Relaxed structures: Nb4InC2Se

The amount of N in Nb4InC2Se was varied, by putting it in place of one C atom in cells of 32 and 16 atoms. In each cell the atoms and the lattice relaxed.

Nb4InC2Se (P-6m2), relaxed in mBEEF (VASP):
{"group": "P-6m2", "cell": {"a": 3.252, "c": 13.097}, "sites": [["C", "2h", "1/3", "2/3", 0.2653], ["In", "1e", "2/3", "1/3", 0], ["Nb", "2g", 0, 0, 0.1816], ["Nb", "2i", "2/3", "1/3", 0.3534], ["Se", "1b", 0, 0, 0.5]]}

Nb4InC2Se (P-6m2), relaxed in HSE06 (our DFT code):
{"group": "P-6m2", "cell": {"a": 3.246, "c": 13.162}, "sites": [["C", "2h", "1/3", "2/3", 0.2656], ["In", "1e", "2/3", "1/3", 0], ["Nb", "2g", 0, 0, 0.1818], ["Nb", "2i", "2/3", "1/3", 0.3539], ["Se", "1b", 0, 0, 0.5]]}

N substituting for C in Nb4InC2Se (P-6m2), 12.5% N, relaxed in r2SCAN (our DFT code):
{"group": "P3m1", "cell": {"a": 6.553, "c": 13.149}, "sites": [["C", "1a", 0, 0, 0.7345], ["C", "3d", 0.0001, 0.5, 0.2651], ["C", "3d", 0.0004, 0.5002, 0.7346], ["In", "1c", "2/3", "1/3", 0.0016], ["In", "3d", 0.1662, 0.3324, 0.0002], ["N", "1a", 0, 0, 0.2661], ["Nb", "1b", "1/3", "2/3", 0.1804], ["Nb", "1b", "1/3", "2/3", 0.8192], ["Nb", "1c", "2/3", "1/3", 0.3529], ["Nb", "1c", "2/3", "1/3", 0.6472], ["Nb", "3d", 0.1666, 0.3332, 0.6471], ["Nb", "3d", 0.1673, 0.3346, 0.3519], ["Nb", "3d", 0.332, 0.166, 0.1824], ["Nb", "3d", 0.3336, 0.1668, 0.819], ["Se", "1b", "1/3", "2/3", 0.4981], ["Se", "3d", 0.333, 0.1665, 0.4998]]}

N substituting for C in Nb4InC2Se (P-6m2), 12.5% N, relaxed in PBEsol (our DFT code):
{"group": "P3m1", "cell": {"a": 6.464, "c": 13.15}, "sites": [["C", "1a", 0, 0, 0.7348], ["C", "3d", 0.0001, 0.5001, 0.2649], ["C", "3d", 0.0003, 0.5002, 0.7351], ["In", "1c", "2/3", "1/3", 0.0013], ["In", "3d", 0.1664, 0.3328, 0.0002], ["N", "1a", 0, 0, 0.2646], ["Nb", "1b", "1/3", "2/3", 0.18], ["Nb", "1b", "1/3", "2/3", 0.82], ["Nb", "1c", "2/3", "1/3", 0.3537], ["Nb", "1c", "2/3", "1/3", 0.6466], ["Nb", "3d", 0.1663, 0.3326, 0.3526], ["Nb", "3d", 0.1667, 0.3335, 0.6463], ["Nb", "3d", 0.3322, 0.1661, 0.1814], ["Nb", "3d", 0.3334, 0.1667, 0.8198], ["Se", "1b", "1/3", "2/3", 0.4981], ["Se", "3d", 0.3331, 0.1665, 0.4999]]}

N substituting for C in Nb4InC2Se (P-6m2), 12.5% N, relaxed in mBEEF (VASP):
{"group": "P3m1", "cell": {"a": 6.507, "c": 13.076}, "sites": [["C", "1a", 0, 0, 0.7345], ["C", "3d", 0.0001, 0.5001, 0.265], ["C", "3d", 0.0004, 0.5002, 0.7346], ["In", "1c", "2/3", "1/3", 0.0014], ["In", "3d", 0.1659, 0.3318, 0.0002], ["N", "1a", 0, 0, 0.266], ["Nb", "1b", "1/3", "2/3", 0.1808], ["Nb", "1b", "1/3", "2/3", 0.8189], ["Nb", "1c", "2/3", "1/3", 0.3531], ["Nb", "1c", "2/3", "1/3", 0.6471], ["Nb", "3d", 0.1666, 0.3332, 0.6469], ["Nb", "3d", 0.1674, 0.3348, 0.3521], ["Nb", "3d", 0.332, 0.166, 0.1829], ["Nb", "3d", 0.3336, 0.1668, 0.8185], ["Se", "1b", "1/3", "2/3", 0.498], ["Se", "3d", 0.3331, 0.1665, 0.4998]]}

N substituting for C in Nb4InC2Se (P-6m2), 12.5% N, relaxed in HSE06 (our DFT code):
{"group": "P3m1", "cell": {"a": 6.499, "c": 13.128}, "sites": [["C", "1a", 0, 0, 0.7343], ["C", "3d", 0.0001, 0.5001, 0.2654], ["C", "3d", 0.0004, 0.5002, 0.7343], ["In", "1c", "2/3", "1/3", 0.0016], ["In", "3d", 0.1663, 0.3325, 0.0002], ["N", "1a", 0, 0, 0.2659], ["Nb", "1b", "1/3", "2/3", 0.1814], ["Nb", "1b", "1/3", "2/3", 0.8183], ["Nb", "1c", "2/3", "1/3", 0.3535], ["Nb", "1c", "2/3", "1/3", 0.6466], ["Nb", "3d", 0.1666, 0.3332, 0.6463], ["Nb", "3d", 0.167, 0.334, 0.3526], ["Nb", "3d", 0.3321, 0.166, 0.1833], ["Nb", "3d", 0.3336, 0.1668, 0.8181], ["Se", "1b", "1/3", "2/3", 0.4982], ["Se", "3d", 0.3331, 0.1665, 0.4998]]}

N substituting for C in Nb4InC2Se (P-6m2), 25% N, relaxed in r2SCAN (our DFT code):
16
Lattice="3.2854 0 0 -1.6427 2.8452 0 0 0 26.1463" pbc="T T T"
In 0 0 0.043
Nb 0 1.897 2.413
N 1.643 0.948 3.468
Nb 0 0 4.54
Se 0 1.897 6.487
Nb 0 0 8.429
C 1.643 0.948 9.574
Nb 0 1.897 10.681
In 0 0 13.063
Nb 0 1.897 15.445
C 1.643 0.948 16.55
Nb 0 0 17.698
Se 0 1.897 19.63
Nb 0 0 21.559
C 1.643 0.948 22.708
Nb 0 1.897 23.809

N substituting for C in Nb4InC2Se (P-6m2), 25% N, relaxed in PBEsol (our DFT code):
16
Lattice="3.2361 0 0 -1.6181 2.8026 0 0 0 26.1998" pbc="T T T"
In 0 0 0.034
Nb 0 1.868 2.397
N 1.618 0.934 3.461
Nb 0 0 4.563
Se 0 1.868 6.506
Nb 0 0 8.44
C 1.618 0.934 9.605
Nb 0 1.868 10.724
In 0 0 13.095
Nb 0 1.868 15.467
C 1.618 0.934 16.579
Nb 0 0 17.745
Se 0 1.868 19.669
Nb 0 0 21.59
C 1.618 0.934 22.756
Nb 0 1.868 23.866

N substituting for C in Nb4InC2Se (P-6m2), 25% N, relaxed in mBEEF (VASP):
16
Lattice="3.2651 0 0 -1.6326 2.8277 0 0 0 25.9807" pbc="T T T"
In 0 0 0.042
Nb 0 1.885 2.405
N 1.633 0.943 3.441
Nb 0 0 4.51
Se 0 1.885 6.446
Nb 0 0 8.375
C 1.633 0.943 9.514
Nb 0 1.885 10.606
In 0 0 12.981
Nb 0 1.885 15.355
C 1.633 0.943 16.446
Nb 0 0 17.589
Se 0 1.885 19.506
Nb 0 0 21.421
C 1.633 0.943 22.565
Nb 0 1.885 23.652

N substituting for C in Nb4InC2Se (P-6m2), 25% N, relaxed in HSE06 (our DFT code):
16
Lattice="3.2587 0 0 -1.6294 2.8221 0 0 0 26.1012" pbc="T T T"
In 0 0 0.041
Nb 0 1.881 2.424
N 1.629 0.941 3.452
Nb 0 0 4.544
Se 0 1.881 6.473
Nb 0 0 8.406
C 1.629 0.941 9.554
Nb 0 1.881 10.651
In 0 0 13.043
Nb 0 1.881 15.432
C 1.629 0.941 16.526
Nb 0 0 17.681
Se 0 1.881 19.598
Nb 0 0 21.512
C 1.629 0.941 22.665
Nb 0 1.881 23.758
